Relaxed structures: Al5As2Sb3

Films of Al5As2Sb3 with (010) faces were cut to different thicknesses. Each has the bulk's composition, and bare surfaces. Indices refer to the conventional cell of the ordered crystal (Cm). On the cubic axes of the simpler crystal in which As and Sb aren't told apart, (010) is of the type {110}. The in-plane lattice was held at the bulk's, and all atoms relaxed.

The (010) surface of Al5As2Sb3 (Cm), 4.2 Å film, relaxed in HSE06:
20
Lattice="12.6567 -0.0015 0 -2.8359 9.9569 0 0 0 15.1101" pbc="T T F"
Sb 3.05 3.419 6.032
Sb 4.518 7.474 6.114
Sb -1.281 9.297 6.097
As 8.691 1.459 6.53
As 9.997 5.325 6.512
Al 3.321 1.022 7.136
Al 4.731 5.078 7.221
Al -0.99 6.935 7.267
Al 6.123 9.158 7.386
Al 10.236 3.098 7.472
Al 2.489 8.078 7.638
Al 1.212 4.18 7.724
Al 6.756 1.956 7.844
Al 12.477 0.099 7.889
Al 8.232 6 7.974
As 5.087 0.348 8.598
As 0.945 6.438 8.58
Sb -0.392 2.497 8.996
Sb 6.465 4.318 9.013
Sb 7.96 8.397 9.078

The (010) surface of Al5As2Sb3 (Cm), 4.2 Å film, relaxed in PBEsol:
20
Lattice="12.6257 0.0007 0 -2.8272 9.9394 0 0 0 15.1101" pbc="T T F"
Sb 3.057 3.409 6.052
Sb 4.496 7.456 6.12
Sb -1.24 9.278 6.086
As 8.663 1.456 6.49
As 9.989 5.317 6.462
Al 3.314 1.023 7.188
Al 4.715 5.076 7.264
Al -0.993 6.922 7.286
Al 6.094 9.15 7.39
Al 10.19 3.099 7.465
Al 2.463 8.069 7.645
Al 1.195 4.18 7.72
Al 12.441 0.107 7.846
Al 6.734 1.953 7.824
Al 8.214 5.993 7.922
As 5.09 0.347 8.648
As 0.937 6.425 8.62
Sb -0.403 2.486 8.99
Sb 6.486 4.308 9.024
Sb 7.956 8.379 9.058

The (010) surface of Al5As2Sb3 (Cm), 4.2 Å film, relaxed in r2SCAN:
20
Lattice="12.667 -0.0029 0 -2.8393 9.9596 0 0 0 15.1101" pbc="T T F"
Sb 3.053 3.42 6.025
Sb 4.531 7.477 6.115
Sb -1.294 9.299 6.092
As 10 5.324 6.534
As 8.701 1.461 6.555
Al 3.319 1.019 7.122
Al 4.736 5.077 7.216
Al -0.996 6.937 7.261
Al 6.132 9.161 7.391
Al 10.248 3.099 7.481
Al 2.495 8.08 7.63
Al 1.218 4.182 7.719
Al 6.757 1.956 7.849
Al 12.489 0.095 7.894
Al 8.233 5.998 7.988
As 5.086 0.346 8.577
As 0.947 6.442 8.555
Sb -0.383 2.499 8.995
Sb 6.459 4.318 9.019
Sb 7.967 8.399 9.086

The (010) surface of Al5As2Sb3 (Cm), 6.3 Å film, relaxed in HSE06:
30
Lattice="12.6567 -0.0015 0 -2.8359 9.9569 0 0 0 17.2201" pbc="T T F"
Sb 2.766 3.464 6.177
Sb 4.06 7.612 6.189
Sb -1.34 9.33 6.175
As 8.377 1.565 6.395
As 9.879 5.422 6.393
Al 3.414 1.014 6.945
Al 4.666 5.138 6.869
Al 6.039 9.207 6.922
Al 10.206 3.077 6.964
Al -0.891 6.849 6.976
As 5.128 0.426 8.61
Al 7.244 1.822 8.61
Sb -0.478 2.412 8.61
Al 1.683 3.998 8.61
Sb 6.531 4.408 8.61
Al 8.806 5.834 8.61
As 0.889 6.377 8.61
Al 2.874 7.947 8.61
Sb 7.944 8.403 8.61
Al -2.443 9.819 8.61
Al -0.891 6.849 10.244
Al 3.414 1.014 10.275
Al 10.206 3.077 10.256
Al 6.039 9.207 10.299
Al 4.666 5.138 10.351
As 8.377 1.565 10.825
As 9.879 5.422 10.827
Sb 2.766 3.464 11.044
Sb 4.06 7.612 11.031
Sb -1.34 9.33 11.045

The (010) surface of Al5As2Sb3 (Cm), 6.3 Å film, relaxed in PBEsol:
30
Lattice="12.6257 0.0007 0 -2.8272 9.9394 0 0 0 17.2201" pbc="T T F"
Sb 2.746 3.457 6.16
Sb 4.032 7.605 6.174
Sb -1.342 9.315 6.157
As 8.341 1.572 6.371
As 9.847 5.421 6.367
Al 4.62 5.143 6.937
Al 3.381 1.021 7.003
Al 10.156 3.083 7.019
Al -0.909 6.844 7.025
Al 5.994 9.204 6.98
As 5.139 0.429 8.61
Al 7.284 1.798 8.61
Sb -0.462 2.387 8.61
Al 1.741 3.968 8.61
Sb 6.539 4.407 8.61
Al 8.861 5.815 8.61
As 0.903 6.349 8.61
Al 2.91 7.912 8.61
Sb 7.94 8.389 8.61
Al -2.356 9.773 8.61
Al 3.381 1.021 10.218
Al 10.156 3.083 10.201
Al -0.909 6.844 10.195
Al 5.994 9.204 10.241
Al 4.62 5.143 10.283
As 8.341 1.572 10.849
As 9.847 5.421 10.853
Sb 4.032 7.605 11.046
Sb 2.746 3.457 11.06
Sb -1.342 9.315 11.063

The (010) surface of Al5As2Sb3 (Cm), 6.3 Å film, relaxed in r2SCAN:
30
Lattice="12.667 -0.0029 0 -2.8393 9.9596 0 0 0 17.2201" pbc="T T F"
Sb 2.769 3.464 6.173
Sb 4.058 7.618 6.186
Sb -1.336 9.327 6.17
As 8.385 1.567 6.399
As 9.893 5.419 6.396
Al 3.421 1.012 6.938
Al 4.668 5.142 6.86
Al 6.04 9.213 6.914
Al 10.214 3.076 6.958
Al -0.888 6.845 6.969
As 5.128 0.429 8.61
Al 7.244 1.823 8.61
Sb -0.48 2.41 8.61
Al 1.682 4.001 8.61
Sb 6.529 4.412 8.61
Al 8.814 5.831 8.61
As 0.887 6.379 8.61
Al 2.868 7.952 8.61
Sb 7.944 8.402 8.61
Al -2.444 9.816 8.61
Al 3.421 1.012 10.282
Al 10.214 3.076 10.262
Al -0.888 6.845 10.251
Al 6.04 9.213 10.306
Al 4.668 5.142 10.36
As 8.385 1.567 10.821
As 9.893 5.419 10.824
Sb 2.769 3.464 11.047
Sb 4.058 7.618 11.034
Sb -1.336 9.327 11.05

The (010) surface of Al5As2Sb3 (Cm), 8.4 Å film, relaxed in HSE06:
40
Lattice="12.6567 -0.0015 0 -2.8359 9.9569 0 0 0 19.3301" pbc="T T F"
Sb 4.042 7.581 6.142
Sb -1.293 9.343 6.117
Sb 2.777 3.454 6.176
As 8.353 1.558 6.387
As 9.864 5.449 6.38
Al 4.618 5.143 6.987
Al 5.957 9.205 6.983
Al 3.358 1.035 7.102
Al 10.114 3.122 7.052
Al -0.97 6.902 7.103
Al -2.597 9.911 8.383
Al 7.178 1.811 8.535
Al 1.56 4.056 8.488
Al 8.707 5.875 8.506
Al 2.79 7.948 8.486
Sb 7.871 8.424 8.611
As 5.091 0.424 8.718
Sb -0.588 2.476 8.659
Sb 6.496 4.394 8.682
As 0.805 6.42 8.706
As 8.551 1.441 10.624
As 10.001 5.402 10.612
Sb -1.251 9.373 10.648
Sb 2.961 3.446 10.719
Sb 4.322 7.453 10.671
Al 3.797 0.898 10.824
Al 10.537 2.969 10.845
Al -0.569 6.79 10.796
Al 6.47 9.034 10.842
Al 5.149 4.931 10.947
Al 6.777 1.923 12.227
Al 8.269 6.012 12.228
Al 12.364 0.164 12.343
Al 1.047 4.227 12.347
Al 2.368 8.101 12.278
As 4.954 0.472 12.95
As 0.607 6.538 12.943
Sb 11.788 2.602 13.188
Sb 6.453 4.364 13.213
Sb 7.687 8.432 13.154

The (010) surface of Al5As2Sb3 (Cm), 8.4 Å film, relaxed in PBEsol:
40
Lattice="12.6257 0.0007 0 -2.8272 9.9394 0 0 0 19.3301" pbc="T T F"
Sb 4.016 7.573 6.143
Sb -1.277 9.322 6.099
Sb 2.762 3.444 6.179
As 8.322 1.564 6.371
As 9.839 5.446 6.358
Al 4.583 5.143 7.031
Al 5.924 9.198 7.013
Al 3.335 1.033 7.142
Al 10.075 3.126 7.079
Al -0.976 6.892 7.13
Al -2.567 9.89 8.368
Al 7.168 1.803 8.529
Al 1.571 4.051 8.496
Al 8.702 5.864 8.494
Al 2.789 7.931 8.494
Sb 7.866 8.41 8.606
As 5.088 0.421 8.735
Sb -0.575 2.468 8.662
Sb 6.49 4.385 8.693
As 0.81 6.408 8.722
As 8.536 1.438 10.609
As 9.987 5.391 10.595
Sb -1.236 9.354 10.637
Sb 2.967 3.44 10.724
Sb 4.324 7.438 10.668
Al 3.803 0.894 10.836
Al 10.515 2.961 10.836
Al -0.558 6.772 10.801
Al 6.47 9.021 10.834
Al 5.159 4.921 10.963
Al 6.75 1.923 12.2
Al 8.235 6.003 12.188
Al 12.31 0.174 12.299
Al 1.025 4.228 12.317
Al 2.349 8.095 12.252
As 4.94 0.476 12.972
As 0.596 6.533 12.959
Sb 11.743 2.603 13.187
Sb 6.449 4.353 13.231
Sb 7.661 8.414 13.151

The (010) surface of Al5As2Sb3 (Cm), 8.4 Å film, relaxed in r2SCAN:
40
Lattice="12.667 -0.0029 0 -2.8393 9.9596 0 0 0 19.3301" pbc="T T F"
Sb 4.037 7.588 6.143
Sb -1.292 9.342 6.115
Sb 2.774 3.455 6.178
As 8.359 1.561 6.392
As 9.876 5.448 6.385
Al 10.125 3.12 7.036
Al 4.623 5.145 6.969
Al 5.962 9.21 6.965
Al 3.37 1.031 7.087
Al -0.962 6.897 7.089
Al -2.598 9.911 8.386
Al 7.18 1.81 8.536
Al 1.56 4.06 8.496
Al 8.715 5.874 8.506
Al 2.787 7.952 8.493
Sb -0.59 2.476 8.648
Sb 7.874 8.425 8.596
As 5.092 0.426 8.713
Sb 6.497 4.396 8.669
As 0.802 6.423 8.703
As 8.555 1.442 10.627
As 10.005 5.404 10.617
Sb 2.96 3.447 10.735
Sb 4.323 7.455 10.682
Sb -1.256 9.377 10.661
Al 3.801 0.896 10.824
Al 10.54 2.97 10.837
Al -0.573 6.792 10.794
Al 6.474 9.039 10.834
Al 5.155 4.93 10.944
Al 6.791 1.916 12.241
Al 8.284 6.009 12.243
Al 2.372 8.101 12.294
Al 12.376 0.163 12.361
Al 1.048 4.232 12.365
As 4.963 0.47 12.945
As 0.606 6.542 12.938
Sb 11.79 2.606 13.187
Sb 6.461 4.361 13.215
Sb 7.688 8.433 13.152
